Relaxed structures: BaPtGe

Biaxial strain was applied to BaPtGe in the (001) plane. Positive strain is tensile. The atoms and the rest of the lattice relaxed, so that the only stress is the imposed one.

BaPtGe (P213), relaxed in r2SCAN (VASP):
{"group": "P2_13", "cell": {"a": 6.79}, "sites": [["Ba", "4a", 0.1376, 0.1376, 0.1376], ["Ge", "4a", 0.157, 0.343, 0.657], ["Pt", "4a", 0.0909, 0.5909, 0.9091]]}

BaPtGe (P213), relaxed in PBEsol (VASP):
{"group": "P2_13", "cell": {"a": 6.732}, "sites": [["Ba", "4a", 0.1382, 0.1382, 0.1382], ["Ge", "4a", 0.1575, 0.3425, 0.6575], ["Pt", "4a", 0.0892, 0.5892, 0.9108]]}

BaPtGe (P213), -1% biaxial strain in the (001) plane, relaxed in r2SCAN (VASP):
{"group": "P2_12_12_1", "cell": {"a": 6.722, "b": 6.722, "c": 6.874}, "sites": [["Ba", "4a", 0.1383, 0.1375, 0.1363], ["Ge", "4a", 0.1577, 0.3441, 0.6578], ["Pt", "4a", 0.0917, 0.5903, 0.9101]]}

BaPtGe (P213), -1% biaxial strain in the (001) plane, relaxed in PBEsol (VASP):
{"group": "P2_12_12_1", "cell": {"a": 6.665, "b": 6.665, "c": 6.819}, "sites": [["Ba", "4a", 0.1389, 0.138, 0.1369], ["Ge", "4a", 0.1583, 0.3436, 0.659], ["Pt", "4a", 0.0901, 0.5889, 0.912]]}

BaPtGe (P213), -2% biaxial strain in the (001) plane, relaxed in r2SCAN (VASP):
{"group": "P2_12_12_1", "cell": {"a": 6.654, "b": 6.654, "c": 6.965}, "sites": [["Ba", "4a", 0.139, 0.1367, 0.135], ["Ge", "4a", 0.1578, 0.3454, 0.6597], ["Pt", "4a", 0.0934, 0.5903, 0.9117]]}

BaPtGe (P213), -2% biaxial strain in the (001) plane, relaxed in PBEsol (VASP):
{"group": "P2_12_12_1", "cell": {"a": 6.597, "b": 6.597, "c": 6.911}, "sites": [["Ba", "4a", 0.1397, 0.1373, 0.1355], ["Ge", "4a", 0.1588, 0.345, 0.661], ["Pt", "4a", 0.0915, 0.5891, 0.9136]]}

BaPtGe (P213), -3% biaxial strain in the (001) plane, relaxed in r2SCAN (VASP):
{"group": "P2_12_12_1", "cell": {"a": 6.587, "b": 6.587, "c": 7.061}, "sites": [["Ba", "4a", 0.14, 0.1362, 0.1334], ["Ge", "4a", 0.1587, 0.3472, 0.6611], ["Pt", "4a", 0.0945, 0.5907, 0.9127]]}

BaPtGe (P213), -3% biaxial strain in the (001) plane, relaxed in PBEsol (VASP):
{"group": "P2_12_12_1", "cell": {"a": 6.53, "b": 6.53, "c": 7.01}, "sites": [["Ba", "4a", 0.1405, 0.1364, 0.1339], ["Ge", "4a", 0.159, 0.3466, 0.663], ["Pt", "4a", 0.0933, 0.5896, 0.9151]]}

BaPtGe (P213), -3% biaxial strain in the (001) plane, other dimensions held, relaxed in r2SCAN (VASP):
{"group": "P2_12_12_1", "cell": {"a": 6.587, "b": 6.587, "c": 6.79}, "sites": [["Ba", "4a", 0.1368, 0.136, 0.1342], ["Ge", "4a", 0.1603, 0.3428, 0.661], ["Pt", "4a", 0.0898, 0.5888, 0.9129]]}

BaPtGe (P213), -3% biaxial strain in the (001) plane, other dimensions held, relaxed in PBEsol (VASP):
{"group": "P2_12_12_1", "cell": {"a": 6.53, "b": 6.53, "c": 6.732}, "sites": [["Ba", "4a", 0.1372, 0.1358, 0.1345], ["Ge", "4a", 0.1608, 0.3417, 0.6634], ["Pt", "4a", 0.0883, 0.5875, 0.9157]]}
